Cubic Ni4MnAl3 from first principles

This crystal was derived from NiAl (Pm-3m) by replacing 25% of the Al by Mn in an ordered pattern.

The DFT code relaxed the cell in PBEsol, with the DFT code's soft PAW datasets, plane waves to 420 eV, Gaussian smearing of 0.1 eV. A copy was also relaxed with the machine-learned potential SevenNet-l3i5.

Computing times, on virtual CPUs of a shared Intel Xeon (Granite Rapids) server
Method | k-points | One run
PBEsol | 9×9×9 | 60 s on 1 CPU
SevenNet-l3i5 | n/a | 1 s on 1 CPU
One run is the wall time to compute the 8-atom cell from scratch, at fixed geometry with those k-points, plus any analysis of its bands, orbitals and charges, which differs between methods.

The density of states is a broadened average over interpolated bands, and can be 20% or more from the value at the Fermi level itself. The formation energy's elemental references include antiferromagnetic fcc Mn. Bulk Ni4MnAl3 was computed with parallel spins. At its relaxed geometry under PBEsol, the lower of two antiparallel starts ends about 20 meV per magnetic atom lower, so the moment, gap and stability given are not the ground state's.

Property | PBEsol | SevenNet-l3i5
Formation energy (eV/atom) | −0.510 | −0.521
Spin moment per atom (μB) | 0.48 | n/a
Volume per atom (Å³) | 11.68 | 12.01
Bulk modulus (GPa) | 175 | 164
Density of states within 0.4 eV of E_F (states/eV per atom) | 0.59 | n/a
Shear modulus (GPa) | 72 | 35

It has no band gap in PBEsol.

At 0 K, PBEsol finds no imaginary vibration at the zone centre. Its PBEsol energy of mixing from NiAl and NiMn in the Pm-3m structure is −16 meV/atom.

The crystal is cubic (Im-3m). Its primitive cell in extended XYZ format, in Å:
8
Lattice="2.8584 2.8584 2.8584 -2.8584 2.8584 -2.8584 -2.8584 -2.8584 2.8584" pbc="T T T"
Mn 1.429 1.429 1.429
Al -1.429 1.429 1.429
Al -1.429 -1.429 1.429
Al -1.429 1.429 -1.429
Ni 0 0 0
Ni -2.858 0 0
Ni 0 0 2.858
Ni 0 2.858 0